Relaxed structures: InGa5As3Sb3

One point defect at a time was put into InGa5As3Sb3: As vacancy (site 3 of 3); As-on-Sb antisite (site 1 of 3); Sb vacancy (site 3 of 3). The perfect cell has 24 atoms. Its lattice was held, and the atoms relaxed.

InGa5As3Sb3 (Pmm2), relaxed in r2SCAN:
{"group": "Pmm2", "cell": {"a": 4.223, "b": 4.224, "c": 17.928}, "sites": [["As", "1b", 0, 0.5, 0.2359], ["As", "1b", 0, 0.5, 0.9349], ["As", "1c", 0.5, 0, 0.0854], ["Ga", "1a", 0, 0, 0.0102], ["Ga", "1a", 0, 0, 0.3116], ["Ga", "1d", 0.5, 0.5, 0.1605], ["Ga", "1d", 0.5, 0.5, 0.486], ["Ga", "1d", 0.5, 0.5, 0.859], ["In", "1a", 0, 0, 0.6726], ["Sb", "1b", 0, 0.5, 0.5726], ["Sb", "1c", 0.5, 0, 0.3988], ["Sb", "1c", 0.5, 0, 0.7724]]}

InGa5As3Sb3 (Pmm2), relaxed in r2SCAN+D3(BJ)-ATM:
{"group": "Pmm2", "cell": {"a": 4.206, "b": 4.207, "c": 17.851}, "sites": [["As", "1b", 0, 0.5, 0.2358], ["As", "1b", 0, 0.5, 0.935], ["As", "1c", 0.5, 0, 0.0854], ["Ga", "1a", 0, 0, 0.0103], ["Ga", "1a", 0, 0, 0.3114], ["Ga", "1d", 0.5, 0.5, 0.1605], ["Ga", "1d", 0.5, 0.5, 0.4858], ["Ga", "1d", 0.5, 0.5, 0.8592], ["In", "1a", 0, 0, 0.6727], ["Sb", "1b", 0, 0.5, 0.5725], ["Sb", "1c", 0.5, 0, 0.3987], ["Sb", "1c", 0.5, 0, 0.7726]]}

A neutral As vacancy (site 3 of 3) in InGa5As3Sb3 (Pmm2), 24-atom cell, relaxed in r2SCAN:
23
Lattice="-4.2236 4.2225 0 -4.2236 -4.2225 0 4.2236 0 17.928" pbc="T T T"
Ga -4.061 -3.791 0.058
As -6.083 0.106 1.024
As -2.027 0.037 1.074
Ga -1.998 2.189 2.425
Ga -2 -2.058 2.485
Sb -4.138 -2.088 4.031
Sb -4.106 2.151 4.04
In -4.187 0.02 5.837
In 0.02 0.022 5.858
Sb -2.102 -0.056 7.67
Sb -6.31 -0.045 7.654
Ga -2.136 -2.18 9.242
Ga -2.142 2.057 9.226
Sb -0.031 -2.193 10.824
Sb -0.044 2.003 10.812
Ga -4.28 -0.106 12.382
Ga -0.082 -0.104 12.435
As -2.219 -0.252 13.838
As 2.07 -0.079 13.786
Ga -2.563 1.952 14.786
Ga 1.734 1.861 15.488
As -0.106 -2.011 16.393
Ga 0.253 0.367 17.308

A neutral As vacancy (site 3 of 3) in InGa5As3Sb3 (Pmm2), 24-atom cell, relaxed in PBEsol:
23
Lattice="-4.211 4.2165 0 -4.211 -4.2165 0 4.211 0 17.8683" pbc="T T T"
Ga -4.053 -3.737 0.092
As -6.044 0.108 1.002
As -2.044 0.034 1.056
Ga -1.989 2.185 2.394
Ga -2.002 -2.059 2.469
Sb -4.133 -2.094 4.015
Sb -4.089 2.16 4.013
In -4.171 0.025 5.799
In 0.023 0.019 5.844
Sb -2.101 -0.071 7.641
Sb -6.279 -0.049 7.625
Ga -2.136 -2.187 9.221
Ga -2.132 2.045 9.188
Sb -0.025 -2.193 10.79
Sb -0.051 1.985 10.791
Ga -4.256 -0.108 12.345
Ga -0.073 -0.121 12.416
As -2.208 -0.28 13.808
As 2.077 -0.08 13.752
Ga -2.549 1.936 14.75
Ga 1.722 1.852 15.437
As -0.125 -1.974 16.341
Ga 0.24 0.408 17.225

A neutral As vacancy (site 3 of 3) in InGa5As3Sb3 (Pmm2), 24-atom cell, relaxed in r2SCAN+D3(BJ)-ATM:
23
Lattice="-4.2067 4.2056 0 -4.2067 -4.2056 0 4.2067 0 17.8511" pbc="T T T"
Ga -4.042 -3.81 0.025
As -6.054 0.1 1.01
As -2.02 0.026 1.055
Ga -1.983 2.171 2.4
Ga -1.997 -2.056 2.466
Sb -4.122 -2.084 4.012
Sb -4.086 2.144 4.008
In -4.17 0.025 5.806
In 0.019 0.017 5.832
Sb -2.095 -0.055 7.64
Sb -6.283 -0.041 7.622
Ga -2.131 -2.168 9.21
Ga -2.131 2.052 9.188
Sb -0.029 -2.177 10.781
Sb -0.046 2 10.778
Ga -4.261 -0.095 12.339
Ga -0.079 -0.102 12.394
As 2.065 -0.065 13.741
As -2.208 -0.248 13.79
Ga -2.543 1.952 14.733
Ga 1.711 1.866 15.438
As -0.111 -2.003 16.323
Ga 0.245 0.364 17.231

A neutral As-on-Sb antisite (site 1 of 3) in InGa5As3Sb3 (Pmm2), 24-atom cell, relaxed in r2SCAN:
24
Lattice="-4.2236 4.2225 0 -4.2236 -4.2225 0 4.2236 0 17.928" pbc="T T T"
As -6.335 0 1.243
As -2.112 0 1.243
Ga -2.188 -2.111 2.619
Ga -2.036 2.111 2.619
As -4.224 -2.111 4.056
Sb -4.224 2.111 4.103
In -4.224 -0.106 5.775
In 0 0.106 5.775
Sb -6.335 0 7.59
Sb -2.112 0 7.59
Ga -2.079 -2.111 9.16
Ga -2.144 2.111 9.16
Sb 0 2.111 10.713
Sb 0 -2.111 10.769
Ga -4.224 -0.016 12.323
Ga 0 0.016 12.323
As -2.112 0 13.698
As 2.112 0 13.698
Ga -2.1 -2.111 15.068
Ga -2.123 2.111 15.068
As 0 2.111 16.415
As 0 -2.111 16.453
Ga -4.224 -0.022 17.801
Ga 0 0.022 17.801

A neutral As-on-Sb antisite (site 1 of 3) in InGa5As3Sb3 (Pmm2), 24-atom cell, relaxed in PBEsol:
24
Lattice="-4.211 4.2165 0 -4.211 -4.2165 0 4.211 0 17.8683" pbc="T T T"
As -6.316 0 1.242
As -2.105 0 1.242
Ga -2.181 -2.108 2.61
Ga -2.03 2.108 2.61
As -4.211 -2.108 4.047
Sb -4.211 2.108 4.094
In -4.211 -0.107 5.754
In 0 0.107 5.754
Sb -6.316 0 7.563
Sb -2.105 0 7.563
Ga -2.071 -2.108 9.127
Ga -2.14 2.108 9.127
Sb 0 -2.108 10.736
Sb 0 2.108 10.673
Ga -4.211 -0.019 12.282
Ga 0 0.019 12.282
As -2.105 0 13.652
As 2.105 0 13.652
Ga -2.092 -2.108 15.017
Ga -2.119 2.108 15.017
As 0 -2.108 16.403
As 0 2.108 16.359
Ga -4.211 -0.023 17.743
Ga 0 0.023 17.743

A neutral As-on-Sb antisite (site 1 of 3) in InGa5As3Sb3 (Pmm2), 24-atom cell, relaxed in r2SCAN+D3(BJ)-ATM:
24
Lattice="-4.2067 4.2056 0 -4.2067 -4.2056 0 4.2067 0 17.8511" pbc="T T T"
As -6.31 0 1.235
As -2.103 0 1.235
Ga -2.178 -2.103 2.604
Ga -2.028 2.103 2.604
As -4.207 -2.103 4.034
Sb -4.207 2.103 4.084
In -4.207 -0.107 5.749
In 0 0.107 5.749
Sb -6.31 0 7.558
Sb -2.103 0 7.558
Ga -2.07 -2.103 9.123
Ga -2.137 2.103 9.123
Sb 0 -2.103 10.727
Sb 0 2.103 10.668
Ga -4.207 -0.017 12.273
Ga 0 0.017 12.273
As -2.103 0 13.641
As 2.103 0 13.641
Ga -2.091 -2.103 15.005
Ga -2.115 2.103 15.005
As 0 2.103 16.344
As 0 -2.103 16.383
Ga -4.207 -0.022 17.724
Ga 0 0.022 17.724

A neutral Sb vacancy (site 3 of 3) in InGa5As3Sb3 (Pmm2), 24-atom cell, spin-polarized, relaxed in r2SCAN:
23
Lattice="-4.2236 4.2225 0 -4.2236 -4.2225 0 4.2236 0 17.928" pbc="T T T"
As -6.351 -0.005 1.168
As -2.112 -0.005 1.168
Ga -2.154 -2.089 2.575
Ga -2.086 2.133 2.575
Sb -4.232 2.186 4.12
Sb -4.232 -1.97 4.221
In -0.008 0.063 5.958
In -4.232 0.213 6.082
Sb -2.194 -3.848 7.877
Sb -2.046 0.375 7.877
Ga -2.346 -1.693 9.509
Ga -1.894 2.53 9.509
Sb -0.008 -2.207 10.715
Ga -4.232 -0.61 11.429
Ga -0.008 -0.551 12.704
As -2.267 -0.156 13.475
As 2.251 -0.156 13.475
Ga -2.107 -2.246 14.905
Ga -2.133 1.976 14.905
As -0.008 -2.181 16.32
As -0.008 2.01 16.292
Ga -0.008 -0.051 17.712
Ga -0.008 4.157 17.688

A neutral Sb vacancy (site 3 of 3) in InGa5As3Sb3 (Pmm2), 24-atom cell, spin-polarized, relaxed in PBEsol:
23
Lattice="-4.211 4.2165 0 -4.211 -4.2165 0 4.211 0 17.8683" pbc="T T T"
As -6.332 -0.006 1.162
As -2.107 -0.006 1.162
Ga -2.162 -2.092 2.566
Ga -2.066 2.125 2.566
Sb -4.219 2.175 4.089
Sb -4.219 -1.982 4.232
In -0.008 0.025 5.953
In -4.219 0.219 6.058
Sb -2.18 -3.85 7.862
Sb -2.047 0.367 7.862
Ga -2.44 -1.701 9.491
Ga -1.787 2.516 9.491
Sb -0.008 -2.206 10.595
Ga -4.219 -0.545 11.545
Ga -0.008 -0.57 12.601
As -2.26 -0.143 13.42
As 2.243 -0.143 13.42
Ga -2.097 -2.231 14.845
Ga -2.13 1.985 14.845
As -0.008 2.01 16.224
As -0.008 -2.171 16.258
Ga -0.008 -0.045 17.65
Ga -0.008 4.145 17.621

A neutral Sb vacancy (site 3 of 3) in InGa5As3Sb3 (Pmm2), 24-atom cell, spin-polarized, relaxed in r2SCAN+D3(BJ)-ATM:
23
Lattice="-4.2067 4.2056 0 -4.2067 -4.2056 0 4.2067 0 17.8511" pbc="T T T"
As -6.327 -0.004 1.16
As -2.103 -0.004 1.16
Ga -2.15 -2.082 2.563
Ga -2.074 2.124 2.563
Sb -4.215 2.174 4.098
Sb -4.215 -1.962 4.213
In -0.008 0.053 5.938
In -4.215 0.217 6.067
Sb -2.189 -3.836 7.856
Sb -2.035 0.369 7.856
Ga -2.357 -1.691 9.487
Ga -1.866 2.515 9.487
Sb -0.008 -2.204 10.661
Ga -4.215 -0.611 11.384
Ga -0.008 -0.545 12.639
As -2.264 -0.149 13.405
As 2.247 -0.149 13.405
Ga -2.096 -2.233 14.832
Ga -2.128 1.973 14.832
As -0.008 -2.168 16.246
As -0.008 2.004 16.212
Ga -0.008 -0.047 17.633
Ga -0.008 4.139 17.606
